Computed properties of Ta6CN2 (P312)

This crystal was modelled from Ta2N (P-31m) by replacing 33.3% of the N by C in an ordered pattern.

We optimised the atoms and lattice with plane-wave PBE in our DFT code, keeping the symmetry. For comparison we relaxed it with the machine-learned potential MACE-MPA-0, r2SCAN (our DFT code) and PBEsol (VASP).

Computing times, on virtual CPUs of a shared Intel Xeon (Granite Rapids) server
Method | k-points | One run
PBE (our DFT code) | 7×7×7 | 60 s on 1 CPU
PBEsol (VASP) | 7×7×7 | not given
r2SCAN (our DFT code) | 7×7×7 | 35 s on 1 CPU
MACE-MPA-0 | n/a | under 1 s on 1 CPU
One run is the wall time to compute the 9-atom cell from scratch, at fixed geometry with those k-points, plus any analysis of its bands, orbitals and charges, which differs between methods.

The density of states is a broadened average over interpolated bands, and can be 20% or more from the value at the Fermi level itself. The formation energy's elemental references include diamond-cubic C.

The crystal is trigonal (P312). Its primitive cell in POSCAR format:
Ta6CN2
1.0
5.3451 0 0
-2.6726 4.629 0
0 0 4.944
C N Ta
1 2 6
Direct
0.6667 0.3333 0.5
0.3333 0.6667 0.5
0 0 0
0.6639 0.6643 0.754
0.0004 0.3361 0.754
0.3357 0.9996 0.754
0.3357 0.3361 0.246
0.0004 0.6643 0.246
0.6639 0.9996 0.246

Property | PBE | MACE-MPA-0 | r2SCAN | PBEsol
Formation energy (eV/atom) | −0.837 | −0.787 | −0.940 | −0.945
Volume per atom (Å³) | 13.59 | 13.73 | 13.42 | 13.25
Bulk modulus (GPa) | 280 | 295 | 296 | n/a
Density of states within 0.4 eV of E_F (states/eV per atom) | 0.32 | n/a | 0.29 | 0.31
Shear modulus (GPa) | 152 | 110 | 162 | n/a

It has no band gap in PBE, and the states at the Fermi level are mainly Ta d.

At 0 K, PBE finds no imaginary vibration at the zone centre. Its PBE energy of mixing from Ta2N and Ta2C in the P-31m structure is −29 meV/atom.